Relaxed structures: HfTi4N5

Films of HfTi4N5 with (010) faces were cut to different thicknesses. Each has the bulk's composition, and bare surfaces. The in-plane lattice was held at the bulk's, and all atoms relaxed.

HfTi4N5 (Immm), relaxed in r2SCAN (VASP):
{"group": "Immm", "cell": {"a": 3.045, "b": 4.308, "c": 15.225}, "sites": [["Hf", "2c", 0, 0, 0.5], ["N", "2b", 0, 0.5, 0.5], ["N", "4j", 0, 0.5, 0.1035], ["N", "4j", 0, 0.5, 0.2995], ["Ti", "4i", 0, 0, 0.1045], ["Ti", "4i", 0, 0, 0.2977]]}

The (010) surface of HfTi4N5 (Immm), 4.3 Å film, relaxed in r2SCAN (VASP):
20
Lattice="15.2252 0 0 0 3.0454 0 0 0 15.1394" pbc="T T F"
N 1.591 0 6.378
N 13.634 0 6.378
Hf 0 1.523 6.394
N 4.607 0 6.487
N 10.618 0 6.487
Ti 3.116 1.523 6.585
Ti 12.109 1.523 6.585
N 7.613 0 6.653
Ti 6.059 1.523 6.681
Ti 9.167 1.523 6.681
Ti 1.554 0 8.459
Ti 13.671 0 8.459
N 0 1.523 8.486
Ti 4.497 0 8.554
Ti 10.728 0 8.554
Hf 7.613 0 8.745
N 3.006 1.523 8.652
N 12.219 1.523 8.652
N 6.021 1.523 8.761
N 9.204 1.523 8.761

The (010) surface of HfTi4N5 (Immm), 4.3 Å film, relaxed in PBEsol (VASP):
20
Lattice="15.116 0 0 0 3.0211 0 0 0 15.1394" pbc="T T F"
N 1.594 0 6.379
N 13.522 0 6.379
Hf 0 1.511 6.404
N 4.575 0 6.504
N 10.541 0 6.504
N 7.558 0 6.638
Ti 3.09 1.511 6.592
Ti 12.026 1.511 6.592
Ti 6.028 1.511 6.695
Ti 9.088 1.511 6.695
Ti 1.53 0 8.444
Ti 13.586 0 8.444
Ti 4.468 0 8.547
Ti 10.648 0 8.547
N 0 1.511 8.501
N 2.983 1.511 8.636
N 12.133 1.511 8.636
Hf 7.558 0 8.736
N 5.964 1.511 8.76
N 9.152 1.511 8.76

The (010) surface of HfTi4N5 (Immm), 6.4 Å film, relaxed in r2SCAN (VASP):
30
Lattice="15.2252 0 0 0 3.0454 0 0 0 17.2787" pbc="T T F"
N 1.576 0 6.404
N 4.582 0 6.442
N 7.613 0 6.409
N 10.643 0 6.442
N 13.649 0 6.404
Hf 0 1.523 6.555
Ti 6.064 1.523 6.615
Ti 9.161 1.523 6.615
Ti 3.091 1.523 6.653
Ti 12.135 1.523 6.653
Ti 1.574 0 8.639
Ti 4.561 0 8.639
Hf 7.613 0 8.639
Ti 10.665 0 8.639
Ti 13.651 0 8.639
N 0 1.523 8.639
N 3.065 1.523 8.639
N 6.043 1.523 8.639
N 9.182 1.523 8.639
N 12.161 1.523 8.639
Ti 3.091 1.523 10.626
Ti 12.135 1.523 10.626
Hf 0 1.523 10.723
Ti 6.064 1.523 10.664
Ti 9.161 1.523 10.664
N 4.582 0 10.836
N 10.643 0 10.836
N 1.576 0 10.875
N 7.613 0 10.869
N 13.649 0 10.875

The (010) surface of HfTi4N5 (Immm), 6.4 Å film, relaxed in PBEsol (VASP):
30
Lattice="15.116 0 0 0 3.0211 0 0 0 17.2787" pbc="T T F"
N 1.579 0 6.419
N 7.558 0 6.414
N 13.537 0 6.419
N 4.551 0 6.456
N 10.565 0 6.456
Hf 0 1.511 6.567
Ti 6.024 1.511 6.632
Ti 9.092 1.511 6.632
Ti 3.071 1.511 6.667
Ti 12.045 1.511 6.667
Ti 1.56 0 8.639
Ti 4.525 0 8.639
Hf 7.558 0 8.639
Ti 10.591 0 8.639
Ti 13.556 0 8.639
N 0 1.511 8.639
N 3.04 1.511 8.639
N 5.99 1.511 8.639
N 9.126 1.511 8.639
N 12.076 1.511 8.639
Ti 3.071 1.511 10.611
Ti 6.024 1.511 10.647
Ti 9.092 1.511 10.647
Ti 12.045 1.511 10.611
Hf 0 1.511 10.711
N 4.551 0 10.823
N 10.565 0 10.823
N 1.579 0 10.86
N 7.558 0 10.865
N 13.537 0 10.86

The (010) surface of HfTi4N5 (Immm), 8.6 Å film, relaxed in r2SCAN (VASP):
40
Lattice="15.2252 0 0 0 3.0454 0 0 0 19.4181" pbc="T T F"
N 1.584 0 6.397
N 13.641 0 6.397
N 4.592 0 6.474
N 7.613 0 6.47
N 10.634 0 6.474
Hf 0 1.523 6.484
Ti 3.108 1.523 6.623
Ti 6.069 1.523 6.621
Ti 9.156 1.523 6.621
Ti 12.117 1.523 6.623
N 0 1.523 8.533
Ti 1.584 0 8.623
Ti 13.641 0 8.623
N 3.059 1.523 8.614
N 6.044 1.523 8.643
N 9.182 1.523 8.643
N 12.166 1.523 8.614
Ti 4.551 0 8.674
Hf 7.613 0 8.698
Ti 10.674 0 8.674
Hf 0 1.523 10.72
Ti 3.062 1.523 10.744
Ti 12.164 1.523 10.744
N 1.569 0 10.775
N 4.553 0 10.805
N 10.672 0 10.805
N 13.656 0 10.775
Ti 6.029 1.523 10.795
Ti 9.197 1.523 10.795
N 7.613 0 10.885
Ti 1.544 0 12.797
Ti 4.504 0 12.795
Ti 10.721 0 12.795
Ti 13.681 0 12.797
Hf 7.613 0 12.934
N 0 1.523 12.948
N 3.021 1.523 12.944
N 12.204 1.523 12.944
N 6.029 1.523 13.021
N 9.196 1.523 13.021

The (010) surface of HfTi4N5 (Immm), 8.6 Å film, relaxed in PBEsol (VASP):
40
Lattice="15.116 0 0 0 3.0211 0 0 0 19.4181" pbc="T T F"
N 1.589 0 6.415
N 13.527 0 6.415
N 4.563 0 6.501
N 7.558 0 6.485
N 10.553 0 6.501
Hf 0 1.511 6.495
Ti 3.088 1.511 6.65
Ti 6.031 1.511 6.655
Ti 9.085 1.511 6.655
Ti 12.028 1.511 6.65
N 0 1.511 8.534
Ti 1.567 0 8.626
Ti 13.549 0 8.626
N 3.035 1.511 8.624
N 12.081 1.511 8.624
Ti 4.517 0 8.686
Hf 7.558 0 8.71
Ti 10.599 0 8.686
N 5.988 1.511 8.661
N 9.128 1.511 8.661
Hf 0 1.511 10.708
Ti 3.041 1.511 10.732
Ti 12.075 1.511 10.732
N 1.57 0 10.757
N 4.523 0 10.794
N 10.593 0 10.794
N 13.546 0 10.757
Ti 5.991 1.511 10.792
Ti 9.125 1.511 10.792
N 7.558 0 10.884
Ti 1.527 0 12.763
Ti 4.47 0 12.768
Ti 10.646 0 12.768
Ti 13.589 0 12.763
Hf 7.558 0 12.924
N 0 1.511 12.933
N 2.995 1.511 12.917
N 12.121 1.511 12.917
N 5.969 1.511 13.003
N 9.147 1.511 13.003
